Relaxed structures: KLiZnTe2

Films of KLiZnTe2 were cut with (100) or (110) faces. Each has the bulk's composition, and bare surfaces. Indices refer to the conventional cell of the ordered crystal (C2/m). The in-plane lattice was held at the bulk's, and all atoms relaxed.

KLiZnTe2 (C2/m), relaxed in r2SCAN (VASP):
{"group": "C2/m", "cell": {"a": 14.406, "b": 4.439, "c": 11.081, "beta": 122.57}, "sites": [["K", "4i", 0.1766, 0, 0.1354], ["Li", "4i", 0.1473, 0.5, 0.431], ["Te", "4i", 0.0502, 0.5, 0.8309], ["Te", "4i", 0.1637, 0, 0.5806], ["Zn", "4i", 0.0319, 0, 0.681]]}

The (100) surface of KLiZnTe2 (C2/m), 12.0 Å film, relaxed in PBEsol (GPAW):
20
Lattice="10.9238 0 0 0 4.384 0 0 0 23.28" pbc="T T F"
Te 8.913 2.192 6.449
Li 7.707 0 7.012
K 4.024 2.192 7.102
Te 1.582 0 8.042
Zn 0.027 2.192 8.102
Zn 7.6 2.192 8.78
Te 5.985 0 9.106
Li 0.228 0 10.381
Te 9.583 2.192 10.522
K 3.577 2.192 10.937
K 7.692 0 12.343
Te 1.686 0 12.758
Li 0.117 2.192 12.899
Te 5.284 2.192 14.174
Zn 3.669 0 14.5
Zn 0.318 0 15.178
Te 9.687 2.192 15.238
K 7.245 0 16.178
Li 3.561 2.192 16.268
Te 2.356 0 16.831

The (100) surface of KLiZnTe2 (C2/m), 12.0 Å film, relaxed in r2SCAN (VASP):
20
Lattice="11.068 0 0 0 4.4337 0 0 0 23.28" pbc="T T F"
Te 8.979 2.217 6.429
Li 7.827 0 7.023
K 4.069 2.217 7.065
Te 1.565 0 7.999
Zn 0.006 2.217 8.041
Zn 7.704 2.217 8.798
Te 6.073 0 9.101
Li 0.213 0 10.369
Te 9.721 2.217 10.524
K 3.634 2.217 10.92
K 7.784 0 12.36
Te 1.697 0 12.756
Li 0.136 2.217 12.911
Te 5.344 2.217 14.179
Zn 3.714 0 14.482
Zn 0.344 0 15.239
Te 9.853 2.217 15.281
K 7.348 0 16.215
Li 3.591 2.217 16.257
Te 2.439 0 16.851

The (110) surface of KLiZnTe2 (C2/m), 8.3 Å film, relaxed in PBEsol (GPAW):
20
Lattice="7.4197 0.0024 0 -1.8746 9.4093 0 0 0 21.0018" pbc="T T F"
Te 4.734 4.544 6.346
K 0.046 8.298 7.26
Zn 2.937 3.396 7.445
Li -0.507 4.154 7.875
Te 3.305 8.466 8.424
Te 1.153 2.095 8.532
Li 4.422 6.014 8.7
Te -0.335 6.036 9.882
K 4.692 1.978 10.002
Zn 2.057 7.201 10.27
Zn 0.889 3.736 10.732
K -1.746 8.959 10.999
Te 3.28 4.901 11.12
Li 5.943 4.925 12.302
Te 1.793 8.842 12.47
Te -0.359 2.47 12.577
Li 3.453 6.783 13.127
Zn 0.009 7.541 13.557
K 2.899 2.638 13.741
Te 5.631 6.395 14.656
